Crystal record: WTa3S8 (P-6m2)

This crystal was built from WMo3S8 (P-6m2; itself made from MoS2 by substitution) by replacing Mo by Ta.

Method
GPAW relaxed the cell in PBE+D3(BJ), with GPAW's PBE PAW data sets, plane waves to 500 eV, Gaussian smearing of 0.1 eV, D3(BJ) dispersion.

Computing times, on virtual CPUs of a shared server
Method | k-points | One run
PBE+D3(BJ) (GPAW) | 12×12×2 | 2.5 min on 8 CPUs
One run is the wall time to compute the 12-atom cell from scratch, at fixed geometry with those k-points, plus any analysis of its bands, orbitals and charges, which differs between methods.

The density of states is a broadened average over interpolated bands, and can be 20% or more from the value at the Fermi level itself. The orbitals' densities at the program's own Fermi level add up to more than the PBE+D3(BJ) density of states. Two such values in three are over 10% too low, and some by half. The formation energy's elemental references include the S8 molecule.

Properties
Method | Formation energy (eV/atom) | Volume per atom (Å³) | Density of states within 0.4 eV of E_F (states/eV per atom)
PBE+D3(BJ) | −1.117 | 18.50 | 0.47

It has no band gap in PBE+D3(BJ), and the states at the Fermi level are mainly Ta d and S p.

Structure
data_WTa3S8
_symmetry_space_group_name_H-M 'P-6m2'
_symmetry_Int_Tables_number 187
_cell_length_a 3.265
_cell_length_b 3.265
_cell_length_c 24.054
_cell_angle_alpha 90
_cell_angle_beta 90
_cell_angle_gamma 120
loop_
_atom_site_label
_atom_site_fract_x
_atom_site_fract_y
_atom_site_fract_z
S1 0 0 0.0657
S2 0.6667 0.3333 0.1848
S3 0.6667 0.3333 0.3162
S4 0 0 0.4362
Ta1 0 0 0.2504
Ta2 0.6667 0.3333 0
W1 0.6667 0.3333 0.5